Relaxed structures: Sr2Bi2O7

In Sr2Bi2O7, every Bi atom was replaced by Nb or Ta. Each began in the structure of Sr2Bi2O7, and the atoms and the lattice relaxed within its symmetry.

Sr2Bi2O7 (C2/m), relaxed in r2SCAN (VASP):
{"group": "C2/m", "cell": {"a": 7.261, "b": 10.639, "c": 5.682, "beta": 101.79}, "sites": [["Bi", "4i", 0.2469, 0.5, 0.6099], ["O", "2c", 0, 0, 0.5], ["O", "4i", 0.0649, 0.5, 0.285], ["O", "8j", 0.2315, 0.1602, 0.2072], ["Sr", "4g", 0, 0.3075, 0]]}

Sr2Bi2O7 (C2/m), relaxed in SCAN+rVV10 (VASP):
{"group": "C2/m", "cell": {"a": 7.275, "b": 10.609, "c": 5.615, "beta": 101.93}, "sites": [["Bi", "4i", 0.2474, 0.5, 0.6097], ["O", "2c", 0, 0, 0.5], ["O", "4i", 0.065, 0.5, 0.2819], ["O", "8j", 0.2327, 0.1613, 0.2082], ["Sr", "4g", 0, 0.3072, 0]]}

Sr2Nb2O7 (C2/m), relaxed in SCAN+rVV10 (VASP):
{"group": "C2/m", "cell": {"a": 6.996, "b": 10.173, "c": 5.577, "beta": 101.92}, "sites": [["Nb", "4i", 0.2479, 0, 0.4006], ["O", "2c", 0, 0, 0.5], ["O", "4i", 0.0715, 0.5, 0.2982], ["O", "8j", 0.2304, 0.1507, 0.2187], ["Sr", "4g", 0, 0.311, 0]]}

Sr2Ta2O7 (C2/m), relaxed in PBEsol (VASP):
{"group": "C2/m", "cell": {"a": 6.774, "b": 10.339, "c": 5.684, "beta": 101.82}, "sites": [["O", "2c", 0, 0, 0.5], ["O", "4i", 0.063, 0.5, 0.3012], ["O", "8j", 0.2214, 0.1498, 0.2104], ["Sr", "4g", 0, 0.3146, 0], ["Ta", "4i", 0.2474, 0.5, 0.6092]]}

Sr2Ta2O7 (C2/m), relaxed in SCAN+rVV10 (VASP):
{"group": "C2/m", "cell": {"a": 6.858, "b": 10.259, "c": 5.64, "beta": 101.86}, "sites": [["O", "2c", 0, 0, 0.5], ["O", "4i", 0.0666, 0.5, 0.3005], ["O", "8j", 0.2252, 0.1501, 0.2154], ["Sr", "4g", 0, 0.3129, 0], ["Ta", "4i", 0.2498, 0.5, 0.604]]}

Sr2Ta2O7 (C2/m), held on the lattice of Sr2Bi2O7, relaxed in r2SCAN (VASP):
{"group": "C2/m", "cell": {"a": 7.261, "b": 10.642, "c": 5.681, "beta": 101.8}, "sites": [["O", "2c", 0, 0, 0.5], ["O", "4i", 0.0846, 0.5, 0.3049], ["O", "8j", 0.2307, 0.1448, 0.2156], ["Sr", "4g", 0, 0.3125, 0], ["Ta", "4i", 0.2397, 0, 0.3994]]}

Sr2Ta2O7 (C2/m), held on the lattice of Sr2Bi2O7, relaxed in PBEsol (VASP):
{"group": "C2/m", "cell": {"a": 7.211, "b": 10.62, "c": 5.677, "beta": 101.7}, "sites": [["O", "2c", 0, 0, 0.5], ["O", "4i", 0.0797, 0.5, 0.3045], ["O", "8j", 0.23, 0.1451, 0.2138], ["Sr", "4g", 0, 0.3129, 0], ["Ta", "4i", 0.2422, 0, 0.3985]]}

Sr2Ta2O7 (C2/m), held on the lattice of Sr2Bi2O7, relaxed in SCAN+rVV10 (VASP):
{"group": "C2/m", "cell": {"a": 7.275, "b": 10.611, "c": 5.614, "beta": 101.93}, "sites": [["O", "2c", 0, 0, 0.5], ["O", "4i", 0.0872, 0.5, 0.304], ["O", "8j", 0.2315, 0.1446, 0.2153], ["Sr", "4g", 0, 0.3121, 0], ["Ta", "4i", 0.2377, 0, 0.3997]]}
